Relaxed structures: KYF4

The outermost plane of K on both faces of a (11-20) film of KYF4 was replaced by Na, Rb or Cs. The film has 24 atoms in its cell. They relaxed, at the in-plane lattice that an earlier step gave it.

A (11-20) film of KYF4, about 8 Å thick (on the ordered crystal's own axes), relaxed in PBE:
24
Lattice="7.4149 -0.0005 0 -2.1855 6.6219 0 0 0 19.044" pbc="T T F"
K 3.707 0 6.341
F 4.375 2.661 6.293
F 0.854 3.961 6.293
F 6.721 1.159 6.526
F -1.492 5.462 6.526
Y -1.093 3.311 6.848
Y 0 0 8.304
F 2.074 0.665 8.301
F 3.155 5.956 8.301
K 2.615 3.311 8.382
F -0.13 2.465 8.684
F 5.359 4.157 8.684
F 6.452 0.846 10.36
F -1.222 5.775 10.36
K 3.707 0 10.662
F 4.248 2.646 10.743
Y -1.093 3.311 10.74
F 0.981 3.976 10.743
Y 0 0 12.195
F -0.399 2.151 12.518
F 5.628 4.47 12.518
K 2.615 3.311 12.703
F 1.947 0.65 12.751
F 3.282 5.972 12.751

A (11-20) film of KYF4, about 8 Å thick (on the ordered crystal's own axes), with Na for the outermost K, relaxed in PBE:
24
Lattice="7.4149 -0.0005 0 -2.1855 6.6219 0 0 0 19.4531" pbc="T T F"
F -0.341 1.301 6.672
F 5.57 5.32 6.672
F 4.446 2.288 6.801
F 0.784 4.334 6.801
Na 3.707 0 6.968
Y -1.093 3.311 7.114
F 2.094 0.586 8.405
F 3.135 6.036 8.405
Y 0 0 8.454
K 2.615 3.311 8.564
F -0.111 2.486 8.94
F 5.34 4.135 8.94
F 6.433 0.824 10.513
F -1.204 5.797 10.513
K 3.707 0 10.889
F 4.228 2.725 11.048
Y -1.093 3.311 10.999
F 1.002 3.897 11.048
Y 0 0 12.34
Na 2.615 3.311 12.485
F 1.876 1.023 12.652
F 3.353 5.598 12.652
F 6.663 2.009 12.781
F -1.434 4.612 12.781

A (11-20) film of KYF4, about 8 Å thick (on the ordered crystal's own axes), with Rb for the outermost K, relaxed in PBE:
24
Lattice="7.4149 -0.0005 0 -2.1855 6.6219 0 0 0 19.4531" pbc="T T F"
Rb 3.707 0 6.372
F 4.378 2.785 6.391
F 0.851 3.836 6.391
F 6.633 1.127 6.753
F -1.404 5.494 6.753
Y -1.093 3.311 7.034
Y 0 0 8.525
F 2.066 0.69 8.553
K 2.615 3.311 8.608
F 3.163 5.932 8.553
F -0.137 2.458 8.873
F 5.367 4.164 8.873
F 6.46 0.853 10.58
F -1.23 5.768 10.58
K 3.707 0 10.845
F 4.256 2.621 10.9
Y -1.093 3.311 10.928
F 0.973 4.001 10.9
Y 0 0 12.419
F -0.311 2.183 12.7
F 5.54 4.438 12.7
F 1.944 0.525 13.062
Rb 2.615 3.311 13.081
F 3.285 6.096 13.062

A (11-20) film of KYF4, about 8 Å thick (on the ordered crystal's own axes), with Cs for the outermost K, relaxed in PBE:
24
Lattice="7.4149 -0.0005 0 -2.1855 6.6219 0 0 0 19.4531" pbc="T T F"
Cs 3.707 0 6.122
F 4.395 2.884 6.298
F 0.835 3.737 6.298
F 6.6 1.118 6.765
F -1.371 5.504 6.765
Y -1.093 3.311 7.025
Y 0 0 8.534
F 2.061 0.702 8.571
K 2.615 3.311 8.649
F 3.169 5.919 8.571
F -0.138 2.458 8.869
F 5.367 4.164 8.869
F 6.46 0.853 10.585
F -1.231 5.769 10.585
K 3.707 0 10.804
F 4.262 2.608 10.882
Y -1.093 3.311 10.919
F 0.968 4.013 10.882
Y 0 0 12.428
F -0.278 2.193 12.688
F 5.508 4.429 12.688
F 1.928 0.426 13.155
F 3.302 6.195 13.155
Cs 2.615 3.311 13.331
